Pb2HgSeTe2 (P-3m1)

Pb2HgSeTe2 was modelled from Pb2CdSeTe2 (P-3m1; itself made from PbTe by substitution) by replacing Cd by Hg.

The DFT code relaxed the cell in PBE, with the DFT code's soft PAW datasets, plane waves to 420 eV, Gaussian smearing of 0.1 eV. A copy was also relaxed with r2SCAN+SOC and the machine-learned potential PET-OMat-S.

Computing times, on virtual CPUs of a shared Intel Xeon (Granite Rapids) server
Method | k-points | One run
PBE | 9×9×3 | 54 s on 1 CPU
r2SCAN+SOC | 9×9×3 | 3.7 min on 2 CPUs
PET-OMat-S | n/a | under 1 s on 1 CPU
One run is the wall time to compute the 6-atom cell from scratch, at fixed geometry with those k-points, plus any analysis of its bands, orbitals and charges, which differs between methods.

A machine-learned potential finds that this structure, once disturbed, distorts and gains at least 21 meV per atom. The density of states is a broadened average over interpolated bands, and can be 20% or more from the value at the Fermi level itself. The orbitals' densities at the program's own Fermi level add up to more than the PBE density of states. Two such values in three are over 10% too low, and some by half.

The crystal is trigonal (P-3m1). Its primitive cell in POSCAR format:
Pb2HgSeTe2
1.0
4.4793 0 0
-2.2396 3.8792 0
0 0 10.8618
Se Hg Te Pb
1 1 2 2
Direct
0 0 0
0 0 0.5
0.6667 0.3333 0.6573
0.3333 0.6667 0.3427
0.3333 0.6667 0.8399
0.6667 0.3333 0.1601

Property | PBE | r2SCAN+SOC | PET-OMat-S
Formation energy (eV/atom) | −0.297 | −0.321 | −0.301
Volume per atom (Å³) | 31.46 | 30.66 | 31.46
Density of states at E_F (states/eV per atom) | 0.10 | 0.08 | n/a
Highest phonon at Γ (cm⁻¹) | 120 | n/a | 121

It has no band gap in PBE.

At 0 K, PBE finds it unstable against strain.